Relaxed structures: Pb4CdS3Se2

In Pb4CdS3Se2, every Pb atom was replaced by Zn, Sn or Hg. Each began in the structure of Pb4CdS3Se2, and the atoms and the lattice relaxed within its symmetry.

Pb4CdS3Se2 (I4mm), relaxed in MS0 (VASP):
{"group": "I4mm", "cell": {"a": 4.23, "c": 29.67}, "sites": [["Cd", "2a", 0, 0, 0.3972], ["Pb", "2a", 0, 0, 0.1999], ["Pb", "2a", 0, 0, 0.6017], ["Pb", "2a", 0, 0, 0.8023], ["Pb", "2a", 0, 0, 0.9981], ["S", "2a", 0, 0, 0.1035], ["S", "2a", 0, 0, 0.3071], ["S", "2a", 0, 0, 0.6982], ["Se", "2a", 0, 0, 0.4922], ["Se", "2a", 0, 0, 0.8997]]}

Pb4CdS3Se2 (I4mm), relaxed in r2SCAN+SOC (our DFT code):
{"group": "I4mm", "cell": {"a": 4.23, "c": 29.728}, "sites": [["Cd", "2a", 0, 0, 0.3972], ["Pb", "2a", 0, 0, 0.1995], ["Pb", "2a", 0, 0, 0.6023], ["Pb", "2a", 0, 0, 0.8029], ["Pb", "2a", 0, 0, 0.998], ["S", "2a", 0, 0, 0.1043], ["S", "2a", 0, 0, 0.3084], ["S", "2a", 0, 0, 0.6971], ["Se", "2a", 0, 0, 0.4908], ["Se", "2a", 0, 0, 0.8996]]}

Pb4CdS3Se2 (I4mm), relaxed in vdW-DF-cx (SIESTA):
{"group": "I4mm", "cell": {"a": 4.213, "c": 29.573}, "sites": [["Cd", "2a", 0, 0, 0.3966], ["Pb", "2a", 0, 0, 0.0002], ["Pb", "2a", 0, 0, 0.2014], ["Pb", "2a", 0, 0, 0.6005], ["Pb", "2a", 0, 0, 0.8013], ["S", "2a", 0, 0, 0.1028], ["S", "2a", 0, 0, 0.3061], ["S", "2a", 0, 0, 0.6989], ["Se", "2a", 0, 0, 0.4921], ["Se", "2a", 0, 0, 0.9001]]}

Zn4CdS3Se2 (I4mm), unstable to distortion according to a learned potential, relaxed in PBEsol (our DFT code):
{"group": "I4mm", "cell": {"a": 3.515, "c": 30.546}, "sites": [["Cd", "2a", 0, 0, 0.4127], ["S", "2a", 0, 0, 0.097], ["S", "2a", 0, 0, 0.2826], ["S", "2a", 0, 0, 0.6903], ["Se", "2a", 0, 0, 0.4981], ["Se", "2a", 0, 0, 0.879], ["Zn", "2a", 0, 0, 0.0216], ["Zn", "2a", 0, 0, 0.2067], ["Zn", "2a", 0, 0, 0.6145], ["Zn", "2a", 0, 0, 0.7976]]}

Zn4CdS3Se2 (I4mm), unstable to distortion according to a learned potential, relaxed in HSE06 (our DFT code):
{"group": "I4mm", "cell": {"a": 3.564, "c": 31.064}, "sites": [["Cd", "2a", 0, 0, 0.4121], ["S", "2a", 0, 0, 0.0953], ["S", "2a", 0, 0, 0.2826], ["S", "2a", 0, 0, 0.689], ["Se", "2a", 0, 0, 0.497], ["Se", "2a", 0, 0, 0.88], ["Zn", "2a", 0, 0, 0.0206], ["Zn", "2a", 0, 0, 0.2079], ["Zn", "2a", 0, 0, 0.6143], ["Zn", "2a", 0, 0, 0.801]]}

Zn4CdS3Se2 (I4mm), unstable to distortion according to a learned potential, relaxed in vdW-DF-cx (SIESTA):
{"group": "I4mm", "cell": {"a": 3.567, "c": 29.6}, "sites": [["Cd", "2a", 0, 0, 0.4114], ["S", "2a", 0, 0, 0.0997], ["S", "2a", 0, 0, 0.2836], ["S", "2a", 0, 0, 0.6924], ["Se", "2a", 0, 0, 0.5003], ["Se", "2a", 0, 0, 0.8793], ["Zn", "2a", 0, 0, 0.0209], ["Zn", "2a", 0, 0, 0.2048], ["Zn", "2a", 0, 0, 0.6134], ["Zn", "2a", 0, 0, 0.794]]}

Sn4CdS3Se2 (I4mm), unstable to distortion according to a learned potential, relaxed in PBEsol (our DFT code):
{"group": "I4mm", "cell": {"a": 4.085, "c": 28.776}, "sites": [["Cd", "2a", 0, 0, 0.3967], ["S", "2a", 0, 0, 0.1024], ["S", "2a", 0, 0, 0.3036], ["S", "2a", 0, 0, 0.6995], ["Se", "2a", 0, 0, 0.4957], ["Se", "2a", 0, 0, 0.9], ["Sn", "2a", 0, 0, 0.1994], ["Sn", "2a", 0, 0, 0.6025], ["Sn", "2a", 0, 0, 0.8007], ["Sn", "2a", 0, 0, 0.9995]]}

Sn4CdS3Se2 (I4mm), unstable to distortion according to a learned potential, relaxed in HSE06 (our DFT code):
{"group": "I4mm", "cell": {"a": 4.145, "c": 29.838}, "sites": [["Cd", "2a", 0, 0, 0.3976], ["S", "2a", 0, 0, 0.108], ["S", "2a", 0, 0, 0.3105], ["S", "2a", 0, 0, 0.6933], ["Se", "2a", 0, 0, 0.4896], ["Se", "2a", 0, 0, 0.8995], ["Sn", "2a", 0, 0, 0.1962], ["Sn", "2a", 0, 0, 0.6051], ["Sn", "2a", 0, 0, 0.8054], ["Sn", "2a", 0, 0, 0.9947]]}

Sn4CdS3Se2 (I4mm), unstable to distortion according to a learned potential, relaxed in vdW-DF-cx (SIESTA):
{"group": "I4mm", "cell": {"a": 4.128, "c": 29.076}, "sites": [["Cd", "2a", 0, 0, 0.3965], ["S", "2a", 0, 0, 0.1025], ["S", "2a", 0, 0, 0.3038], ["S", "2a", 0, 0, 0.6993], ["Se", "2a", 0, 0, 0.4949], ["Se", "2a", 0, 0, 0.9002], ["Sn", "2a", 0, 0, 0], ["Sn", "2a", 0, 0, 0.2], ["Sn", "2a", 0, 0, 0.602], ["Sn", "2a", 0, 0, 0.8008]]}

Hg4CdS3Se2 (I4mm), unstable to distortion according to a learned potential, relaxed in PBEsol (our DFT code):
{"group": "I4mm", "cell": {"a": 3.914, "c": 27.696}, "sites": [["Cd", "2a", 0, 0, 0.3956], ["Hg", "2a", 0, 0, 0.0031], ["Hg", "2a", 0, 0, 0.2], ["Hg", "2a", 0, 0, 0.6037], ["Hg", "2a", 0, 0, 0.7974], ["S", "2a", 0, 0, 0.103], ["S", "2a", 0, 0, 0.2986], ["S", "2a", 0, 0, 0.7016], ["Se", "2a", 0, 0, 0.4994], ["Se", "2a", 0, 0, 0.8976]]}

Hg4CdS3Se2 (I4mm), unstable to distortion according to a learned potential, relaxed in MS0 (VASP):
{"group": "I4mm", "cell": {"a": 3.963, "c": 27.966}, "sites": [["Cd", "2a", 0, 0, 0.3957], ["Hg", "2a", 0, 0, 0.0022], ["Hg", "2a", 0, 0, 0.1999], ["Hg", "2a", 0, 0, 0.6042], ["Hg", "2a", 0, 0, 0.7976], ["S", "2a", 0, 0, 0.1039], ["S", "2a", 0, 0, 0.2986], ["S", "2a", 0, 0, 0.7029], ["Se", "2a", 0, 0, 0.4992], ["Se", "2a", 0, 0, 0.896]]}

Hg4CdS3Se2 (I4mm), unstable to distortion according to a learned potential, relaxed in r2SCAN+SOC (our DFT code):
{"group": "I4mm", "cell": {"a": 3.963, "c": 27.812}, "sites": [["Cd", "2a", 0, 0, 0.3953], ["Hg", "2a", 0, 0, 0.0035], ["Hg", "2a", 0, 0, 0.2], ["Hg", "2a", 0, 0, 0.6041], ["Hg", "2a", 0, 0, 0.7969], ["S", "2a", 0, 0, 0.1037], ["S", "2a", 0, 0, 0.298], ["S", "2a", 0, 0, 0.7014], ["Se", "2a", 0, 0, 0.5001], ["Se", "2a", 0, 0, 0.897]]}

Hg4CdS3Se2 (I4mm), unstable to distortion according to a learned potential, relaxed in HSE06 (our DFT code):
{"group": "I4mm", "cell": {"a": 3.96, "c": 27.934}, "sites": [["Cd", "2a", 0, 0, 0.3943], ["Hg", "2a", 0, 0, 0.0034], ["Hg", "2a", 0, 0, 0.1998], ["Hg", "2a", 0, 0, 0.6044], ["Hg", "2a", 0, 0, 0.797], ["S", "2a", 0, 0, 0.1037], ["S", "2a", 0, 0, 0.2979], ["S", "2a", 0, 0, 0.7006], ["Se", "2a", 0, 0, 0.5011], ["Se", "2a", 0, 0, 0.8978]]}

Hg4CdS3Se2 (I4mm), unstable to distortion according to a learned potential, relaxed in vdW-DF-cx (SIESTA):
{"group": "I4mm", "cell": {"a": 3.911, "c": 27.681}, "sites": [["Cd", "2a", 0, 0, 0.395], ["Hg", "2a", 0, 0, 0.0036], ["Hg", "2a", 0, 0, 0.1996], ["Hg", "2a", 0, 0, 0.6035], ["Hg", "2a", 0, 0, 0.7975], ["S", "2a", 0, 0, 0.1022], ["S", "2a", 0, 0, 0.2985], ["S", "2a", 0, 0, 0.7006], ["Se", "2a", 0, 0, 0.4997], ["Se", "2a", 0, 0, 0.8997]]}

Sn4CdS3Se2 (I4mm), held on the lattice of Pb4CdS3Se2, relaxed in r2SCAN (our DFT code):
{"group": "I4mm", "cell": {"a": 4.235, "c": 29.739}, "sites": [["Cd", "2a", 0, 0, 0.3977], ["S", "2a", 0, 0, 0.1081], ["S", "2a", 0, 0, 0.3111], ["S", "2a", 0, 0, 0.6934], ["Se", "2a", 0, 0, 0.489], ["Se", "2a", 0, 0, 0.8993], ["Sn", "2a", 0, 0, 0.1962], ["Sn", "2a", 0, 0, 0.6054], ["Sn", "2a", 0, 0, 0.806], ["Sn", "2a", 0, 0, 0.9938]]}

Sn4CdS3Se2 (I4mm), held on the lattice of Pb4CdS3Se2, relaxed in PBEsol (our DFT code):
{"group": "I4mm", "cell": {"a": 4.181, "c": 29.34}, "sites": [["Cd", "2a", 0, 0, 0.397], ["S", "2a", 0, 0, 0.1051], ["S", "2a", 0, 0, 0.3071], ["S", "2a", 0, 0, 0.6969], ["Se", "2a", 0, 0, 0.4927], ["Se", "2a", 0, 0, 0.8997], ["Sn", "2a", 0, 0, 0.1976], ["Sn", "2a", 0, 0, 0.6042], ["Sn", "2a", 0, 0, 0.8029], ["Sn", "2a", 0, 0, 0.9967]]}

Sn4CdS3Se2 (I4mm), held on the lattice of Pb4CdS3Se2, relaxed in HSE06 (our DFT code):
{"group": "I4mm", "cell": {"a": 4.234, "c": 29.739}, "sites": [["Cd", "2a", 0, 0, 0.3977], ["S", "2a", 0, 0, 0.1081], ["S", "2a", 0, 0, 0.3113], ["S", "2a", 0, 0, 0.6933], ["Se", "2a", 0, 0, 0.4887], ["Se", "2a", 0, 0, 0.8994], ["Sn", "2a", 0, 0, 0.1958], ["Sn", "2a", 0, 0, 0.6057], ["Sn", "2a", 0, 0, 0.8064], ["Sn", "2a", 0, 0, 0.9936]]}

Sn4CdS3Se2 (I4mm), held on the lattice of Pb4CdS3Se2, relaxed in vdW-DF-cx (SIESTA):
{"group": "I4mm", "cell": {"a": 4.214, "c": 29.568}, "sites": [["Cd", "2a", 0, 0, 0.3967], ["S", "2a", 0, 0, 0.1038], ["S", "2a", 0, 0, 0.3057], ["S", "2a", 0, 0, 0.6981], ["Se", "2a", 0, 0, 0.4934], ["Se", "2a", 0, 0, 0.8998], ["Sn", "2a", 0, 0, 0.1992], ["Sn", "2a", 0, 0, 0.6029], ["Sn", "2a", 0, 0, 0.8018], ["Sn", "2a", 0, 0, 0.9986]]}
